Cubic Ag4H3F from first principles

Ag4H3F was built from RbF (Fm-3m) by replacing 75% of the F by H in an ordered pattern, then replacing Rb by Ag.

The geometry is from PBEsol (VASP, 520 eV cutoff) under symmetry constraints. Values from the machine-learned potential PET-MAD-S 1.6 and PBE (Quantum ESPRESSO) follow a separate relaxation.

Computing times, on virtual CPUs of a shared server
Method | k-points | One run
PBEsol (VASP) | 6×6×6 | not given
PBE (Quantum ESPRESSO) | 6×6×6 | 71 s on 1 CPU
PET-MAD-S 1.6 | n/a | 2.2 s on 1 CPU
One run is the wall time to compute the 8-atom cell from scratch, at fixed geometry with those k-points, plus any analysis of its bands, orbitals and charges, which differs between methods.

A machine-learned potential finds that this structure, once disturbed, distorts and gains at least 247 meV per atom. The density of states is a broadened average over interpolated bands, and can be 20% or more from the value at the Fermi level itself. PBEsol: This metal's phonons change too much with the k-mesh or smearing to give.

{"space_group": "Pm-3m (No. 221)", "abc_angstrom": [4.526, 4.526, 4.526], "angles": [90, 90, 90], "sites": [["H", "3c", 0, 0.5, 0.5], ["F", "1a", 0, 0, 0], ["Ag", "3d", 0, 0, 0.5], ["Ag", "1b", 0.5, 0.5, 0.5]]}

Property | Method and value
Formation energy (eV/atom) | PBEsol gives 0.120, PET-MAD-S 1.6 gives 0.054, PBE gives 0.140
Volume per atom (Å³) | PBEsol gives 11.59, PET-MAD-S 1.6 gives 12.01, PBE gives 12.48
Bulk modulus (GPa) | PBEsol gives 94, PET-MAD-S 1.6 gives 87
Density of states at E_F (states/eV per atom) | PBEsol gives 0.09, PBE gives 0.07
Shear modulus (GPa) | PBEsol gives 8, PET-MAD-S 1.6 gives 5
Debye temperature from elasticity (K) | PBEsol gives 147, PET-MAD-S 1.6 gives 117

It has no band gap in PBEsol.

At 0 K, PBEsol finds it unstable, with imaginary vibration at the zone centre (down to 434i cm⁻¹). In PBEsol it is unstable against its elements.